Relaxed structures: IrAlF6

In IrAlF6, every Ir atom was replaced by Co, Ni or Sb. Each began in the structure of IrAlF6, and the atoms and the lattice relaxed within its symmetry.

IrAlF6 (R-3), relaxed in r2SCAN (VASP):
{"group": "R-3", "cell": {"a": 4.869, "c": 13.197}, "sites": [["Al", "3a", 0, 0, 0], ["F", "18f", 0.0147, 0.7039, 0.0785], ["Ir", "3b", 0, 0, 0.5]]}

IrAlF6 (R-3), relaxed in vdW-DF3-opt1 (Quantum ESPRESSO):
{"group": "R-3", "cell": {"a": 4.826, "c": 13.172}, "sites": [["Al", "3a", 0, 0, 0], ["F", "18f", 0.0077, 0.695, 0.0789], ["Ir", "3b", 0, 0, 0.5]]}

IrAlF6 (R-3), relaxed in optB88-vdW (SIESTA):
{"group": "R-3", "cell": {"a": 4.817, "c": 13.338}, "sites": [["Al", "3a", 0, 0, 0], ["F", "18f", 0.0026, 0.3157, 0.9209], ["Ir", "3b", 0, 0, 0.5]]}

CoAlF6 (R-3), spin-polarized, relaxed in PBEsol (Quantum ESPRESSO):
{"group": "R-3", "cell": {"a": 4.992, "c": 12.903}, "sites": [["Al", "3a", 0, 0, 0], ["Co", "3b", 0, 0, 0.5], ["F", "18f", 0.0095, 0.6025, 0.7477]]}

CoAlF6 (R-3), spin-polarized, relaxed in optB88-vdW (SIESTA):
{"group": "R-3", "cell": {"a": 4.799, "c": 13.197}, "sites": [["Al", "3a", 0, 0, 0], ["Co", "3b", 0, 0, 0.5], ["F", "18f", 0.0101, 0.6462, 0.7476]]}

NiAlF6 (R-3), spin-polarized, relaxed in r2SCAN (VASP):
{"group": "R-3", "cell": {"a": 4.842, "c": 12.786}, "sites": [["Al", "3a", 0, 0, 0], ["F", "18f", 0.0093, 0.6245, 0.7478], ["Ni", "3b", 0, 0, 0.5]]}

NiAlF6 (R-3), spin-polarized, relaxed in PBEsol (Quantum ESPRESSO) (doubtful):
{"group": "R-3", "cell": {"a": 4.825, "c": 12.717}, "sites": [["Al", "3a", 0, 0, 0], ["F", "18f", 0.0041, 0.3822, 0.7484], ["Ni", "3b", 0, 0, 0.5]]}

NiAlF6 (R-3), spin-polarized, relaxed in optB88-vdW (SIESTA) (doubtful):
{"group": "R-3", "cell": {"a": 4.714, "c": 12.968}, "sites": [["Al", "3a", 0, 0, 0], ["F", "18f", 0.0049, 0.3532, 0.7483], ["Ni", "3b", 0, 0, 0.5]]}

SbAlF6 (R-3), relaxed in r2SCAN (VASP) (doubtful):
{"group": "R-3", "cell": {"a": 5.139, "c": 13.984}, "sites": [["Al", "3a", 0, 0, 0], ["F", "18f", 0.0144, 0.7204, 0.0751], ["Sb", "3b", 0, 0, 0.5]]}

SbAlF6 (R-3), relaxed in PBEsol (Quantum ESPRESSO):
{"group": "R-3", "cell": {"a": 5.339, "c": 13.924}, "sites": [["Al", "3a", 0, 0, 0], ["F", "18f", 0.0367, 0.4107, 0.7422], ["Sb", "3b", 0, 0, 0.5]]}

SbAlF6 (R-3), relaxed in vdW-DF3-opt1 (Quantum ESPRESSO):
{"group": "R-3", "cell": {"a": 5.072, "c": 14.058}, "sites": [["Al", "3a", 0, 0, 0], ["F", "18f", 0.0014, 0.2933, 0.9249], ["Sb", "3b", 0, 0, 0.5]]}

SbAlF6 (R-3), relaxed in optB88-vdW (SIESTA):
{"group": "R-3", "cell": {"a": 5.048, "c": 14.23}, "sites": [["Al", "3a", 0, 0, 0], ["F", "18f", 0.0195, 0.7116, 0.9247], ["Sb", "3b", 0, 0, 0.5]]}

CoAlF6 (R-3), held on the lattice of IrAlF6, spin-polarized, relaxed in r2SCAN (VASP):
{"group": "R-3", "cell": {"a": 4.869, "c": 13.196}, "sites": [["Al", "3a", 0, 0, 0], ["Co", "3b", 0, 0, 0.5], ["F", "18f", 0.0097, 0.3956, 0.7473]]}

CoAlF6 (R-3), held on the lattice of IrAlF6, spin-polarized, relaxed in PBEsol (Quantum ESPRESSO):
{"group": "R-3", "cell": {"a": 4.919, "c": 13.144}, "sites": [["Al", "3a", 0, 0, 0], ["Co", "3b", 0, 0, 0.5], ["F", "18f", 0.0089, 0.3998, 0.7474]]}

CoAlF6 (R-3), held on the lattice of IrAlF6, spin-polarized, relaxed in optB88-vdW (SIESTA):
{"group": "R-3", "cell": {"a": 4.817, "c": 13.339}, "sites": [["Al", "3a", 0, 0, 0], ["Co", "3b", 0, 0, 0.5], ["F", "18f", 0.0098, 0.3678, 0.7475]]}
